Relaxed structures from a DFT study of Sr on C's site in C (Fd-3m)

They can include metastable forms and reference structures, such as a clean host or a free molecule. Learned potentials proposed many of the starting structures, and made any amorphous part.

A periodic cell (C127Sr, charge +1, atomic moments summing to 0.8 μB), relaxed in r2SCAN:
128
Lattice="7.1195 -7.1195 0 7.1195 0 7.1195 0 -7.1195 7.1195" pbc="T T T"
C 3.139 -2.243 1.332
C 4.856 -3.954 1.353
C 1.555 -0.628 1.517
C 6.455 -5.434 1.68
C 7.598 -8.473 2.248
C 3.987 -4.879 2.239
C 2.228 -3.118 2.228
C 5.752 -6.617 2.301
C 6.692 -7.543 3.127
C 8.465 -5.775 3.135
C 3.109 -3.999 3.121
C 1.34 -2.241 3.138
C 4.891 -2.214 3.113
C 3.137 -0.435 3.139
C 4.857 -5.764 3.164
C 6.675 -3.951 3.168
C 7.57 -10.23 4.008
C 5.795 -8.446 4.008
C 9.347 -8.45 4.014
C 4.004 -6.67 4.015
C 7.574 -6.663 4.019
C 2.227 -4.892 4.003
C 5.779 -4.878 4.034
C 4.002 -3.111 4.008
C 6.676 -2.271 4.848
C 6.687 -9.339 4.899
C 4.905 -7.559 4.899
C 8.462 -7.559 4.904
C 3.137 -5.787 4.878
C 6.68 -5.777 4.907
C 10.248 -5.783 4.902
C 1.339 -3.981 4.879
C 4.891 -4.007 4.905
C 8.467 -4.005 4.9
C 3.11 -2.223 4.896
C 4.857 -0.457 4.853
C 7.597 -11.988 5.769
C 5.795 -10.229 5.792
C 9.348 -10.224 5.789
C 4.015 -8.45 5.787
C 11.107 -8.462 5.777
C 7.57 -8.447 5.791
C 2.257 -6.662 5.769
C 5.79 -6.67 5.791
C 9.351 -6.67 5.79
C 4.01 -4.892 5.79
C 7.573 -4.893 5.79
C 5.778 -3.137 5.776
C 6.454 -0.788 6.337
C 1.554 -5.594 6.5
C 6.691 -11.109 6.695
C 4.904 -9.339 6.679
C 8.462 -9.334 6.68
C 3.13 -7.56 6.68
C 6.682 -7.559 6.679
C 10.236 -7.563 6.676
C 4.902 -5.782 6.679
C 8.463 -5.782 6.679
C 12.023 -5.797 6.695
C 3.139 -3.979 6.686
C 6.68 -4.01 6.675
C 10.248 -4.006 6.68
C 4.856 -2.267 6.664
C 8.467 -2.241 6.671
C 12.87 -8.525 7.516
Sr 7.238 -13.79 7.566
C 9.38 -11.985 7.561
C 5.75 -11.936 7.62
C 4.005 -10.225 7.568
C 7.574 -10.218 7.576
C 11.124 -10.236 7.568
C 2.261 -8.476 7.576
C 5.79 -8.447 7.568
C 9.351 -8.448 7.57
C 4.013 -6.671 7.568
C 7.57 -6.671 7.568
C 11.123 -6.67 7.568
C 5.79 -4.894 7.568
C 9.351 -4.893 7.567
C 7.574 -3.123 7.56
C 12.024 -7.544 8.441
C 6.691 -2.232 8.441
C 8.467 -11.1 8.465
C 6.68 -9.331 8.462
C 10.249 -9.335 8.456
C 4.903 -7.56 8.457
C 8.462 -7.559 8.457
C 3.13 -5.782 8.456
C 6.682 -5.782 8.457
C 10.236 -5.778 8.46
C 4.904 -4.003 8.457
C 8.462 -4.007 8.456
C 11.134 -12.01 9.348
C 9.36 -10.22 9.35
C 12.914 -10.232 9.344
C 4.01 -8.449 9.346
C 7.573 -8.448 9.346
C 11.142 -8.446 9.344
C 5.79 -6.671 9.345
C 9.35 -6.672 9.346
C 7.57 -4.894 9.345
C 9.378 -13.799 9.368
C 7.58 -11.933 9.423
C 5.778 -10.204 9.36
C 10.249 -11.118 10.239
C 8.467 -9.337 10.236
C 12.032 -9.337 10.234
C 6.68 -7.564 10.229
C 10.248 -7.558 10.234
C 4.904 -5.782 10.237
C 8.462 -5.783 10.233
C 6.687 -4.003 10.237
C 11.123 -13.79 11.121
C 9.36 -12.01 11.135
C 12.914 -12.014 11.128
C 7.577 -10.231 11.128
C 11.139 -10.23 11.128
C 5.779 -8.463 11.102
C 9.36 -8.451 11.121
C 7.574 -6.678 11.117
C 12.031 -11.124 12.021
C 10.249 -9.342 12.016
C 8.465 -7.567 12.002
C 6.692 -5.798 12.009
C 12.871 -13.844 12.836
C 7.58 -8.528 12.832
C 11.141 -12.015 12.911
C 9.36 -10.24 12.906

A periodic cell (C127Sr, charge +1, atomic moments summing to 2.6 μB), relaxed in r2SCAN:
128
Lattice="7.1195 -7.1195 0 7.1195 0 7.1195 0 -7.1195 7.1195" pbc="T T T"
C 4.862 -3.962 1.341
C 3.148 -2.25 1.339
C 6.409 -5.471 1.646
C 1.616 -0.704 1.6
C 3.992 -4.885 2.234
C 2.231 -3.125 2.232
C 7.587 -8.49 2.268
C 5.745 -6.635 2.279
C 6.686 -7.548 3.127
C 8.453 -5.781 3.13
C 3.117 -4.002 3.117
C 1.342 -2.252 3.15
C 4.9 -2.219 3.116
C 3.148 -0.442 3.147
C 4.863 -5.778 3.157
C 6.682 -3.959 3.161
C 7.563 -10.23 4.008
C 9.351 -8.454 4.022
C 5.789 -8.449 4.009
C 4.003 -6.671 4.012
C 7.569 -6.668 4.019
C 2.231 -4.888 3.995
C 5.783 -4.883 4.026
C 4.007 -3.111 4.008
C 6.681 -9.338 4.9
C 4.901 -7.558 4.899
C 8.461 -7.56 4.905
C 3.148 -5.78 4.87
C 6.678 -5.778 4.905
C 10.241 -5.781 4.9
C 1.342 -3.97 4.867
C 4.9 -4.003 4.901
C 8.46 -4.002 4.9
C 6.682 -2.263 4.856
C 3.117 -2.22 4.9
C 4.863 -0.444 4.86
C 7.586 -11.971 5.75
C 5.789 -10.229 5.79
C 9.351 -10.217 5.785
C 4.012 -8.451 5.788
C 11.111 -8.456 5.782
C 7.567 -8.448 5.791
C 2.265 -6.659 5.753
C 5.791 -6.671 5.79
C 9.348 -6.67 5.791
C 4.021 -4.887 5.785
C 7.57 -4.893 5.79
C 5.782 -3.129 5.78
C 1.615 -5.518 6.417
C 6.409 -0.75 6.371
C 6.686 -11.111 6.691
C 4.901 -9.339 6.681
C 8.461 -9.334 6.679
C 3.131 -7.556 6.684
C 6.681 -7.559 6.68
C 10.235 -7.561 6.678
C 4.905 -5.78 6.677
C 8.46 -5.781 6.679
C 12.019 -5.789 6.687
C 3.148 -3.972 6.678
C 6.678 -4.008 6.675
C 10.241 -4.003 6.679
C 4.862 -2.26 6.675
C 8.453 -2.232 6.678
C 12.864 -8.502 7.533
Sr 7.456 -13.79 7.568
C 5.744 -11.958 7.603
C 9.384 -11.975 7.556
C 4.003 -10.226 7.568
C 7.568 -10.22 7.571
C 11.122 -10.235 7.568
C 2.265 -8.486 7.58
C 5.791 -8.448 7.567
C 9.348 -8.448 7.569
C 4.018 -6.671 7.568
C 7.57 -6.67 7.568
C 11.124 -6.671 7.568
C 5.791 -4.893 7.569
C 9.348 -4.893 7.567
C 7.569 -3.121 7.565
C 12.019 -7.552 8.449
C 6.686 -2.23 8.445
C 8.453 -11.108 8.458
C 6.678 -9.333 8.461
C 10.241 -9.338 8.457
C 4.906 -7.562 8.459
C 8.46 -7.56 8.457
C 3.131 -5.786 8.453
C 6.681 -5.782 8.457
C 10.235 -5.78 8.459
C 4.901 -4.002 8.456
C 8.461 -4.008 8.458
C 11.131 -12.01 9.348
C 9.351 -10.226 9.349
C 12.908 -10.232 9.346
C 7.57 -8.448 9.346
C 11.131 -8.449 9.346
C 5.791 -6.67 9.346
C 9.348 -6.671 9.345
C 7.567 -4.893 9.345
C 9.385 -13.802 9.383
C 7.551 -11.952 9.406
C 5.782 -10.213 9.356
C 4.021 -8.455 9.352
C 10.241 -11.12 10.238
C 8.46 -9.339 10.237
C 12.023 -9.338 10.235
C 6.678 -7.564 10.231
C 10.241 -7.559 10.236
C 4.901 -5.783 10.237
C 8.46 -5.781 10.231
C 6.681 -4.003 10.236
C 11.122 -13.79 11.124
C 9.351 -12.009 11.131
C 12.908 -12.012 11.127
C 7.571 -10.23 11.128
C 11.13 -10.23 11.128
C 5.782 -8.458 11.11
C 9.351 -8.451 11.124
C 7.569 -6.674 11.118
C 12.023 -11.122 12.02
C 10.24 -9.34 12.018
C 8.453 -7.56 12.006
C 6.686 -5.794 12.009
C 12.864 -13.825 12.857
C 11.132 -12.012 12.91
C 9.35 -10.235 12.907
C 7.551 -8.508 12.85

A periodic cell (C127Sr, charge +3, atomic moments summing to 0.8 μB), relaxed in r2SCAN:
128
Lattice="7.1195 -7.1195 0 7.1195 0 7.1195 0 -7.1195 7.1195" pbc="T T T"
C 3.154 -2.257 1.345
C 4.858 -3.96 1.356
C 1.628 -0.714 1.61
C 6.386 -5.454 1.664
C 3.988 -4.882 2.237
C 2.232 -3.126 2.233
C 7.587 -8.493 2.27
C 5.756 -6.647 2.275
C 6.688 -7.551 3.134
C 8.453 -5.785 3.134
C 3.113 -4 3.119
C 4.896 -2.217 3.114
C 4.858 -5.763 3.159
C 6.657 -3.959 3.161
C 1.343 -2.255 3.152
C 3.152 -0.448 3.154
C 7.565 -10.23 4.009
C 5.787 -8.452 4.011
C 9.351 -8.455 4.023
C 4.009 -6.678 4.009
C 7.57 -6.67 4.021
C 2.231 -4.886 3.994
C 5.779 -4.884 4.032
C 4.008 -3.111 4.008
C 6.682 -9.339 4.9
C 4.902 -7.56 4.901
C 8.46 -7.561 4.906
C 3.152 -5.774 4.863
C 6.679 -5.78 4.908
C 10.239 -5.783 4.901
C 1.342 -3.967 4.865
C 4.895 -4.005 4.903
C 8.459 -4.004 4.902
C 6.657 -2.263 4.856
C 3.113 -2.222 4.898
C 4.858 -0.459 4.858
C 7.586 -11.968 5.747
C 5.787 -10.228 5.787
C 9.351 -10.216 5.784
C 4.012 -8.452 5.787
C 11.107 -8.459 5.779
C 7.568 -8.448 5.79
C 2.273 -6.66 5.751
C 5.791 -6.672 5.791
C 9.347 -6.67 5.791
C 4.023 -4.888 5.786
C 7.57 -4.894 5.792
C 5.779 -3.134 5.782
C 1.628 -5.508 6.407
C 6.386 -0.767 6.353
C 6.688 -11.105 6.688
C 4.903 -9.338 6.679
C 8.46 -9.332 6.678
C 3.132 -7.556 6.684
C 6.681 -7.559 6.679
C 10.23 -7.562 6.677
C 4.906 -5.781 6.678
C 8.459 -5.783 6.68
C 12.005 -5.793 6.69
C 3.153 -3.965 6.672
C 6.678 -4.01 6.677
C 10.238 -4.004 6.68
C 4.858 -2.261 6.661
C 8.453 -2.237 6.683
C 12.875 -8.497 7.544
Sr 7.482 -13.791 7.568
C 5.755 -11.963 7.592
C 9.394 -11.971 7.558
C 4.009 -10.231 7.561
C 7.569 -10.217 7.569
C 11.128 -10.23 7.575
C 2.275 -8.49 7.579
C 5.791 -8.447 7.567
C 9.347 -8.448 7.569
C 4.021 -6.67 7.568
C 7.569 -6.671 7.568
C 11.117 -6.67 7.568
C 5.791 -4.894 7.569
C 9.347 -4.894 7.567
C 7.569 -3.124 7.567
C 12.005 -7.548 8.446
C 6.688 -2.237 8.449
C 8.453 -11.105 8.453
C 6.679 -9.331 8.459
C 10.239 -9.337 8.456
C 4.906 -7.561 8.458
C 8.459 -7.559 8.456
C 3.132 -5.785 8.453
C 6.681 -5.782 8.457
C 10.23 -5.779 8.46
C 4.902 -4.003 8.457
C 8.46 -4.009 8.459
C 11.132 -12.009 9.349
C 9.352 -10.227 9.35
C 12.907 -10.233 9.35
C 11.129 -8.452 9.35
C 7.569 -8.447 9.345
C 5.791 -6.669 9.345
C 9.347 -6.671 9.345
C 7.568 -4.893 9.346
C 9.393 -13.801 9.386
C 7.56 -11.964 9.394
C 5.779 -10.207 9.354
C 4.023 -8.454 9.351
C 10.24 -11.121 10.237
C 8.459 -9.337 10.235
C 12.022 -9.339 10.237
C 6.678 -7.561 10.228
C 10.238 -7.558 10.235
C 4.902 -5.781 10.236
C 8.46 -5.78 10.23
C 6.682 -4.002 10.236
C 11.128 -13.783 11.128
C 9.352 -12.008 11.131
C 12.907 -12.009 11.125
C 7.578 -10.23 11.128
C 11.129 -10.23 11.128
C 5.779 -8.457 11.104
C 9.351 -8.452 11.125
C 7.569 -6.671 11.115
C 12.022 -11.122 12.019
C 10.24 -9.34 12.018
C 8.452 -7.556 12.002
C 6.688 -5.79 12.002
C 12.875 -13.814 12.862
C 11.129 -12.008 12.906
C 9.352 -10.233 12.906
C 7.56 -8.496 12.862

A periodic cell (C127Sr, charge +3, atomic moments summing to 2.6 μB), relaxed in r2SCAN:
128
Lattice="7.1195 -7.1195 0 7.1195 0 7.1195 0 -7.1195 7.1195" pbc="T T T"
C 3.151 -2.254 1.344
C 4.855 -3.958 1.358
C 1.621 -0.709 1.606
C 6.391 -5.455 1.664
C 3.987 -4.88 2.239
C 2.23 -3.125 2.231
C 7.586 -8.491 2.268
C 5.754 -6.646 2.276
C 6.69 -7.549 3.133
C 8.453 -5.783 3.134
C 3.109 -3.999 3.12
C 4.892 -2.217 3.114
C 4.856 -5.761 3.161
C 6.656 -3.958 3.161
C 1.342 -2.255 3.152
C 3.151 -0.446 3.152
C 7.562 -10.23 4.008
C 5.789 -8.451 4.009
C 9.349 -8.453 4.022
C 4.008 -6.678 4.009
C 7.571 -6.668 4.022
C 2.23 -4.888 3.995
C 5.779 -4.883 4.032
C 4.006 -3.111 4.008
C 6.681 -9.338 4.901
C 4.903 -7.56 4.9
C 8.46 -7.56 4.907
C 3.15 -5.776 4.865
C 6.678 -5.779 4.908
C 10.24 -5.782 4.902
C 1.341 -3.967 4.865
C 4.892 -4.005 4.903
C 8.459 -4.003 4.901
C 6.656 -2.263 4.855
C 3.109 -2.223 4.897
C 4.856 -0.46 4.856
C 7.585 -11.97 5.749
C 5.789 -10.229 5.788
C 9.349 -10.217 5.785
C 4.013 -8.453 5.786
C 11.107 -8.461 5.778
C 7.567 -8.448 5.791
C 2.271 -6.662 5.751
C 5.791 -6.672 5.791
C 9.348 -6.669 5.791
C 4.021 -4.89 5.787
C 7.57 -4.893 5.791
C 5.779 -3.134 5.781
C 1.62 -5.512 6.412
C 6.391 -0.767 6.353
C 6.689 -11.106 6.689
C 4.903 -9.339 6.679
C 8.46 -9.332 6.679
C 3.134 -7.557 6.683
C 6.68 -7.559 6.68
C 10.232 -7.562 6.676
C 4.906 -5.781 6.679
C 8.459 -5.782 6.679
C 12.012 -5.793 6.692
C 3.15 -3.968 6.674
C 6.678 -4.01 6.677
C 10.24 -4.005 6.679
C 4.855 -2.264 6.659
C 8.454 -2.237 6.681
C 12.873 -8.499 7.543
Sr 7.493 -13.79 7.568
C 5.754 -11.962 7.593
C 9.391 -11.972 7.56
C 4.008 -10.23 7.561
C 7.57 -10.217 7.571
C 11.128 -10.231 7.575
C 2.272 -8.489 7.577
C 5.791 -8.448 7.567
C 9.348 -8.447 7.569
C 4.02 -6.671 7.568
C 7.57 -6.67 7.568
C 11.119 -6.671 7.568
C 5.791 -4.893 7.569
C 9.348 -4.894 7.567
C 7.571 -3.124 7.565
C 12.012 -7.548 8.444
C 6.689 -2.235 8.447
C 8.454 -11.104 8.455
C 6.678 -9.331 8.46
C 10.24 -9.337 8.457
C 4.907 -7.56 8.457
C 8.459 -7.559 8.457
C 3.134 -5.785 8.453
C 6.68 -5.783 8.456
C 10.232 -5.779 8.46
C 4.903 -4.003 8.458
C 8.46 -4.01 8.458
C 12.908 -10.232 9.348
C 4.021 -8.452 9.349
C 11.132 -8.45 9.348
C 7.57 -8.448 9.345
C 5.791 -6.669 9.345
C 9.348 -6.672 9.345
C 7.567 -4.894 9.345
C 9.392 -13.799 9.385
C 7.563 -11.961 9.397
C 11.132 -12.008 9.35
C 5.778 -10.207 9.356
C 9.352 -10.226 9.35
C 10.24 -11.12 10.238
C 8.459 -9.338 10.236
C 12.023 -9.339 10.236
C 6.678 -7.562 10.228
C 10.24 -7.559 10.234
C 4.903 -5.781 10.236
C 8.46 -5.781 10.229
C 6.681 -4.004 10.235
C 11.128 -13.782 11.127
C 9.352 -12.008 11.132
C 12.908 -12.01 11.127
C 7.578 -10.23 11.128
C 11.13 -10.23 11.128
C 5.779 -8.458 11.104
C 9.352 -8.453 11.123
C 7.57 -6.673 11.114
C 12.022 -11.121 12.019
C 10.24 -9.34 12.018
C 8.453 -7.558 12.002
C 6.689 -5.792 12.003
C 12.874 -13.815 12.86
C 11.132 -12.01 12.908
C 9.352 -10.235 12.906
C 7.563 -8.499 12.859

A periodic cell (C127Sr, charge +2), relaxed in HSE06:
128
Lattice="7.1195 -7.1195 0 7.1195 0 7.1195 0 -7.1195 7.1195" pbc="T T T"
C 4.861 -3.962 1.346
C 3.153 -2.254 1.343
C 1.63 -0.723 1.613
C 6.38 -5.459 1.657
C 3.988 -4.884 2.235
C 2.231 -3.127 2.232
C 7.585 -8.494 2.27
C 5.744 -6.649 2.277
C 6.688 -7.552 3.131
C 8.452 -5.784 3.132
C 3.116 -4.001 3.119
C 4.898 -2.217 3.117
C 4.861 -5.773 3.157
C 6.674 -3.959 3.16
C 1.344 -2.254 3.152
C 3.152 -0.444 3.152
C 7.563 -10.231 4.008
C 5.788 -8.451 4.01
C 9.35 -8.454 4.024
C 4.006 -6.675 4.01
C 7.568 -6.669 4.021
C 2.23 -4.887 3.993
C 5.781 -4.883 4.028
C 4.007 -3.111 4.009
C 6.682 -9.338 4.9
C 4.902 -7.559 4.9
C 8.46 -7.561 4.906
C 3.151 -5.777 4.866
C 6.678 -5.778 4.906
C 10.239 -5.782 4.901
C 1.343 -3.968 4.866
C 4.898 -4.002 4.902
C 8.459 -4.003 4.899
C 6.675 -2.26 4.859
C 3.117 -2.22 4.9
C 4.863 -0.446 4.862
C 7.583 -11.969 5.746
C 2.269 -6.662 5.748
C 5.787 -10.228 5.787
C 9.35 -10.215 5.785
C 4.012 -8.453 5.786
C 11.109 -8.456 5.783
C 7.567 -8.447 5.791
C 5.79 -6.671 5.791
C 9.346 -6.669 5.791
C 4.021 -4.887 5.786
C 7.569 -4.893 5.79
C 5.783 -3.129 5.783
C 1.624 -5.508 6.402
C 6.395 -0.752 6.366
C 6.687 -11.106 6.687
C 4.902 -9.339 6.679
C 8.46 -9.333 6.678
C 3.134 -7.557 6.682
C 6.68 -7.559 6.68
C 10.232 -7.562 6.677
C 4.906 -5.781 6.678
C 8.458 -5.781 6.679
C 12.011 -5.789 6.688
C 3.152 -3.968 6.675
C 6.679 -4.009 6.676
C 10.24 -4.004 6.679
C 4.863 -2.258 6.673
C 8.455 -2.237 6.68
C 12.866 -8.498 7.547
Sr 7.493 -13.786 7.581
C 5.743 -11.96 7.588
C 9.389 -11.971 7.556
C 4.006 -10.229 7.564
C 7.568 -10.217 7.57
C 11.127 -10.232 7.572
C 2.272 -8.493 7.577
C 5.79 -8.448 7.567
C 9.346 -8.448 7.57
C 4.019 -6.672 7.567
C 7.569 -6.671 7.568
C 11.117 -6.67 7.568
C 5.79 -4.894 7.568
C 9.346 -4.894 7.566
C 7.569 -3.123 7.565
C 12.011 -7.551 8.449
C 6.688 -2.235 8.449
C 8.452 -11.106 8.454
C 6.678 -9.333 8.46
C 10.239 -9.338 8.457
C 4.906 -7.561 8.458
C 8.458 -7.56 8.457
C 3.133 -5.787 8.452
C 6.68 -5.782 8.456
C 10.232 -5.779 8.46
C 4.902 -4.003 8.457
C 8.46 -4.009 8.457
C 11.13 -12.009 9.349
C 9.351 -10.227 9.349
C 12.907 -10.233 9.348
C 11.13 -8.451 9.348
C 7.569 -8.449 9.345
C 5.79 -6.67 9.345
C 9.346 -6.673 9.345
C 7.567 -4.894 9.345
C 9.39 -13.802 9.387
C 7.555 -11.956 9.402
C 5.781 -10.21 9.355
C 4.022 -8.454 9.351
C 10.24 -11.12 10.237
C 8.46 -9.339 10.235
C 12.022 -9.34 10.237
C 6.679 -7.562 10.23
C 10.24 -7.56 10.235
C 4.902 -5.782 10.235
C 8.46 -5.781 10.23
C 6.681 -4.004 10.235
C 11.127 -13.786 11.127
C 9.351 -12.009 11.131
C 12.907 -12.01 11.125
C 7.572 -10.23 11.128
C 11.129 -10.23 11.127
C 5.783 -8.456 11.109
C 9.351 -8.453 11.123
C 7.569 -6.673 11.116
C 12.022 -11.121 12.018
C 10.24 -9.341 12.017
C 8.454 -7.559 12.002
C 6.688 -5.789 12.004
C 12.867 -13.81 12.86
C 11.129 -12.01 12.906
C 9.352 -10.236 12.905
C 7.559 -8.504 12.854

A periodic cell (C127Sr, charge +1, net moment 3 μB), relaxed in HSE06:
128
Lattice="7.1195 -7.1195 0 7.1195 0 7.1195 0 -7.1195 7.1195" pbc="T T T"
C 4.863 -3.964 1.343
C 3.149 -2.251 1.338
C 1.616 -0.703 1.599
C 6.405 -5.465 1.652
C 3.991 -4.884 2.235
C 2.231 -3.124 2.231
C 7.586 -8.488 2.265
C 5.746 -6.637 2.28
C 6.687 -7.548 3.128
C 8.453 -5.78 3.131
C 3.116 -4.001 3.118
C 1.341 -2.25 3.148
C 4.899 -2.218 3.115
C 3.148 -0.441 3.148
C 4.864 -5.777 3.155
C 6.682 -3.959 3.16
C 7.565 -10.23 4.008
C 9.35 -8.453 4.022
C 5.79 -8.449 4.009
C 4.005 -6.672 4.011
C 7.569 -6.668 4.019
C 2.231 -4.888 3.995
C 5.783 -4.883 4.027
C 4.007 -3.111 4.008
C 6.681 -9.338 4.9
C 4.902 -7.559 4.9
C 8.46 -7.56 4.905
C 3.148 -5.781 4.869
C 6.679 -5.778 4.906
C 10.24 -5.782 4.901
C 1.341 -3.971 4.869
C 4.899 -4.004 4.901
C 8.46 -4.003 4.9
C 6.682 -2.263 4.856
C 3.116 -2.22 4.899
C 4.864 -0.445 4.862
C 7.586 -11.973 5.752
C 5.79 -10.229 5.79
C 9.35 -10.217 5.785
C 4.012 -8.451 5.787
C 11.11 -8.457 5.782
C 7.568 -8.448 5.791
C 2.266 -6.66 5.752
C 5.79 -6.671 5.79
C 9.347 -6.67 5.791
C 4.02 -4.888 5.785
C 7.569 -4.893 5.79
C 5.783 -3.129 5.78
C 1.616 -5.519 6.418
C 6.404 -0.756 6.364
C 6.687 -11.11 6.691
C 4.902 -9.339 6.68
C 8.46 -9.334 6.679
C 3.132 -7.556 6.683
C 6.68 -7.559 6.679
C 10.234 -7.562 6.677
C 4.905 -5.78 6.678
C 8.46 -5.781 6.679
C 12.017 -5.791 6.689
C 3.149 -3.971 6.678
C 6.678 -4.008 6.676
C 10.24 -4.003 6.679
C 4.863 -2.258 6.674
C 8.454 -2.234 6.678
C 12.864 -8.504 7.534
Sr 7.454 -13.79 7.568
C 5.745 -11.957 7.602
C 9.386 -11.973 7.558
C 4.005 -10.228 7.567
C 7.569 -10.22 7.571
C 11.124 -10.233 7.569
C 2.267 -8.488 7.578
C 5.79 -8.448 7.568
C 9.347 -8.448 7.569
C 4.017 -6.671 7.568
C 7.569 -6.67 7.568
C 11.121 -6.671 7.568
C 5.79 -4.893 7.569
C 9.347 -4.893 7.567
C 7.569 -3.121 7.565
C 12.017 -7.551 8.448
C 6.687 -2.232 8.446
C 8.454 -11.107 8.459
C 6.678 -9.333 8.461
C 10.24 -9.338 8.457
C 4.906 -7.561 8.458
C 8.46 -7.56 8.457
C 3.132 -5.785 8.453
C 6.68 -5.782 8.457
C 10.234 -5.78 8.459
C 4.902 -4.002 8.457
C 8.46 -4.007 8.457
C 11.131 -12.009 9.349
C 9.351 -10.226 9.35
C 12.909 -10.231 9.346
C 7.57 -8.448 9.346
C 11.132 -8.449 9.346
C 5.79 -6.67 9.346
C 9.347 -6.672 9.345
C 7.568 -4.894 9.345
C 9.386 -13.8 9.384
C 7.551 -11.951 9.407
C 5.782 -10.212 9.356
C 4.02 -8.453 9.351
C 10.241 -11.12 10.238
C 8.46 -9.339 10.236
C 12.024 -9.338 10.236
C 6.679 -7.563 10.231
C 10.241 -7.559 10.236
C 4.902 -5.782 10.237
C 8.46 -5.782 10.232
C 6.681 -4.003 10.236
C 11.124 -13.789 11.125
C 9.351 -12.009 11.132
C 12.909 -12.012 11.127
C 7.57 -10.23 11.128
C 11.131 -10.23 11.128
C 5.783 -8.458 11.11
C 9.351 -8.452 11.124
C 7.569 -6.674 11.118
C 12.024 -11.122 12.02
C 10.241 -9.341 12.018
C 8.453 -7.561 12.005
C 6.687 -5.793 12.008
C 7.551 -8.51 12.848
C 12.865 -13.824 12.856
C 11.132 -12.012 12.909
C 9.351 -10.235 12.906

A periodic cell (C127Sr), relaxed in HSE06:
128
Lattice="7.1195 -7.1195 0 7.1195 0 7.1195 0 -7.1195 7.1195" pbc="T T T"
C 4.839 -3.944 1.347
C 3.147 -2.255 1.317
C 1.574 -0.682 1.471
C 6.32 -5.397 1.709
C 7.603 -8.485 2.229
C 3.97 -4.876 2.241
C 2.227 -3.121 2.221
C 5.707 -6.612 2.307
C 6.682 -7.544 3.113
C 8.439 -5.789 3.111
C 3.099 -3.999 3.119
C 1.335 -2.242 3.131
C 4.888 -2.208 3.117
C 3.132 -0.442 3.13
C 4.837 -5.769 3.173
C 6.66 -3.946 3.17
C 7.569 -10.236 4.001
C 5.793 -8.454 3.994
C 9.344 -8.454 4.008
C 3.998 -6.675 4.01
C 7.562 -6.67 4.008
C 2.225 -4.897 3.999
C 5.766 -4.876 4.038
C 3.998 -3.11 4.008
C 6.683 -9.346 4.889
C 4.904 -7.567 4.886
C 8.457 -7.564 4.895
C 3.143 -5.801 4.867
C 6.673 -5.781 4.899
C 10.24 -5.79 4.89
C 1.332 -3.988 4.878
C 4.888 -4 4.909
C 8.46 -4.014 4.886
C 6.686 -2.259 4.858
C 3.111 -2.222 4.896
C 4.875 -0.445 4.873
C 2.276 -6.679 5.733
C 7.601 -12.009 5.758
C 5.792 -10.241 5.782
C 9.344 -10.229 5.783
C 4.021 -8.464 5.772
C 7.566 -8.454 5.782
C 11.116 -8.456 5.781
C 5.787 -6.676 5.782
C 9.345 -6.675 5.782
C 4.008 -4.897 5.783
C 7.567 -4.898 5.781
C 5.784 -3.124 5.779
C 6.53 -0.713 6.406
C 1.558 -5.649 6.455
C 6.682 -11.122 6.69
C 4.904 -9.349 6.669
C 8.456 -9.341 6.673
C 3.14 -7.578 6.657
C 6.678 -7.565 6.671
C 10.234 -7.564 6.673
C 4.9 -5.788 6.67
C 8.458 -5.786 6.671
C 12.02 -5.79 6.695
C 3.132 -3.987 6.677
C 6.679 -4.011 6.669
C 10.244 -4.013 6.669
C 8.474 -2.252 6.657
C 4.874 -2.245 6.673
C 9.37 -12.01 7.527
C 12.896 -8.493 7.524
C 5.71 -11.929 7.617
C 4 -10.229 7.561
C 7.562 -10.228 7.566
C 11.126 -10.236 7.558
C 2.281 -8.511 7.552
C 5.787 -8.454 7.56
C 9.345 -8.454 7.562
C 4.012 -6.684 7.553
C 7.567 -6.676 7.56
C 11.119 -6.67 7.566
C 5.789 -4.899 7.558
C 9.346 -4.898 7.56
C 7.575 -3.125 7.551
Sr 7.327 -13.684 7.717
C 8.442 -11.123 8.448
C 10.24 -9.345 8.447
C 4.901 -7.567 8.448
C 12.019 -7.541 8.446
C 3.122 -5.799 8.436
C 6.679 -5.787 8.45
C 4.901 -4.009 8.447
C 8.46 -4.01 8.449
C 6.694 -2.235 8.435
C 6.673 -9.336 8.455
C 8.458 -7.565 8.451
C 10.229 -5.78 8.456
C 9.372 -13.829 9.343
C 11.127 -12.022 9.334
C 9.347 -10.241 9.335
C 12.913 -10.238 9.334
C 4.009 -8.455 9.34
C 7.567 -8.455 9.339
C 11.135 -8.454 9.335
C 5.789 -6.678 9.337
C 9.345 -6.677 9.339
C 7.569 -4.899 9.338
C 7.523 -11.933 9.419
C 5.766 -10.198 9.36
C 10.24 -11.133 10.223
C 8.46 -9.35 10.224
C 12.027 -9.346 10.222
C 6.679 -7.567 10.226
C 10.244 -7.566 10.224
C 4.901 -5.79 10.227
C 8.459 -5.788 10.228
C 6.683 -4.009 10.228
C 11.126 -13.797 11.12
C 9.347 -12.022 11.113
C 12.913 -12.023 11.119
C 7.567 -10.229 11.126
C 11.134 -10.242 11.113
C 5.784 -8.457 11.113
C 9.357 -8.465 11.104
C 7.575 -6.685 11.113
C 12.027 -11.133 12.009
C 10.247 -9.354 12.001
C 8.473 -7.578 11.987
C 6.694 -5.8 12.004
C 7.584 -8.518 12.838
C 12.899 -13.831 12.866
C 11.136 -12.022 12.901
C 9.357 -10.253 12.89
